Relaxed structures: Y2Pt4InAl

The outermost plane of Pt on both faces of a (10-10) film of Y2Pt4InAl was replaced by Co, Ni or Ag. The film has 16 atoms in its cell. They relaxed, at the in-plane lattice that an earlier step gave it.

A (10-10) film of Y2Pt4InAl, about 8 Å thick, relaxed in PBEsol:
16
Lattice="4.418 0 0 0 9.0059 0 0 0 19.3767" pbc="T T F"
Pt 0 1.147 6.58
Pt 0 3.776 6.729
Y 0 6.725 6.767
In 2.209 0.063 7.521
Al 2.209 4.375 7.789
Y 0 2.23 9.122
Pt 0 5.248 9.102
Pt 0 8.254 9.066
Pt 2.209 0.752 10.311
Pt 2.209 3.758 10.275
Y 2.209 6.776 10.255
Al 0 4.631 11.588
In 0 8.943 11.856
Y 2.209 2.281 12.61
Pt 2.209 5.23 12.648
Pt 2.209 7.859 12.797

A (10-10) film of Y2Pt4InAl, about 8 Å thick, with Co for the outermost Pt, spin-polarized, relaxed in PBEsol:
16
Lattice="4.418 0 0 0 9.0059 0 0 0 19.2176" pbc="T T F"
Y 0 6.774 6.723
Co 0 3.617 6.798
Co 0 1.474 6.925
In 2.209 0.371 7.398
Al 2.209 4.019 7.716
Pt 0 5.092 8.832
Pt 0 8.426 8.807
Y 0 2.239 9.421
Y 2.209 6.767 9.796
Pt 2.209 0.58 10.411
Pt 2.209 3.913 10.386
Al 0 4.987 11.502
In 0 8.635 11.82
Co 2.209 7.532 12.293
Co 2.209 5.389 12.419
Y 2.209 2.232 12.494

A (10-10) film of Y2Pt4InAl, about 8 Å thick, with Ni for the outermost Pt, relaxed in PBEsol:
16
Lattice="4.418 0 0 0 9.0059 0 0 0 19.2176" pbc="T T F"
Y 0 6.71 6.726
Ni 0 1.284 6.787
Ni 0 3.592 6.853
In 2.209 0.281 7.434
Al 2.209 4.177 7.726
Pt 0 5.141 8.899
Pt 0 8.352 8.855
Y 0 2.23 9.248
Y 2.209 6.776 9.97
Pt 2.209 3.865 10.319
Pt 2.209 0.654 10.362
Al 0 4.828 11.492
In 0 8.725 11.784
Ni 2.209 5.413 12.365
Ni 2.209 7.722 12.431
Y 2.209 2.296 12.492

A (10-10) film of Y2Pt4InAl, about 8 Å thick, with Ag for the outermost Pt, relaxed in PBEsol:
16
Lattice="4.418 0 0 0 9.0059 0 0 0 19.2176" pbc="T T F"
Ag 0 1.055 6.191
Ag 0 3.75 6.475
Y 0 6.814 6.749
In 2.209 9.004 7.422
Al 2.209 4.572 7.77
Pt 0 5.192 8.97
Pt 0 8.281 9.04
Y 0 2.218 9.071
Y 2.209 6.788 10.146
Pt 2.209 0.725 10.178
Pt 2.209 3.814 10.248
Al 0 4.434 11.447
In 0 0.002 11.795
Y 2.209 2.192 12.469
Ag 2.209 5.256 12.743
Ag 2.209 7.951 13.027
